SrP6 (Pm-3m)

This crystal was derived from SrB6 (Pm-3m) by replacing B by P.

How was it computed?
We optimised the atoms and lattice with plane-wave r2SCAN in VASP, keeping the symmetry. For comparison we relaxed it with PBEsol (VASP), the machine-learned potential PET-OMat-S and MS2 (GPAW).

Computing times, on virtual CPUs of a shared Intel Xeon server
Method | k-points | One run
r2SCAN (VASP) | 8×8×8 | not given
r2SCAN (GPAW) | 8×8×8 | 3.1 min on 2 CPUs
PBEsol (VASP) | 8×8×8 | not given
MS2 (GPAW) | 8×8×8 | 5 min on 4 CPUs
HSE06 (VASP) | 5×5×5 | not given
PET-OMat-S | n/a | under 1 s on 1 CPU
One run is the wall time to compute the 7-atom cell from scratch, at fixed geometry with those k-points, plus any analysis of its bands, orbitals and charges, which differs between methods.

A machine-learned potential finds that this structure, once disturbed, distorts and gains at least 675 meV per atom. The formation energy's elemental references include orthorhombic P. The density of states is a broadened average over interpolated bands, and can be 20% or more from the value at the Fermi level itself.

What does the calculation predict?
Property | r2SCAN | PBEsol | PET-OMat-S | MS2
Formation energy (eV/atom) | 0.492 | 0.450 | 0.436 | n/a
Volume per atom (Å³) | 28.16 | 26.08 | 28.45 | 29.38
Density of states at E_F (states/eV per atom) | 0.37 | 0.36 | n/a | 0.37
Highest phonon at Γ (cm⁻¹) | n/a | 505 | 556 | n/a

It has no band gap in r2SCAN, and the states at the Fermi level are mainly P p.

What is known of its stability?
At 0 K, PBEsol finds it unstable, with imaginary vibration at the zone centre (down to 166i cm⁻¹). In r2SCAN it is unstable against its elements.

Where are the atoms?
data_SrP6
_symmetry_space_group_name_H-M 'Pm-3m'
_symmetry_Int_Tables_number 221
_cell_length_a 5.82
_cell_length_b 5.82
_cell_length_c 5.82
_cell_angle_alpha 90
_cell_angle_beta 90
_cell_angle_gamma 90
loop_
_atom_site_label
_atom_site_fract_x
_atom_site_fract_y
_atom_site_fract_z
P1 0.1715 0.5 0.5
Sr1 0 0 0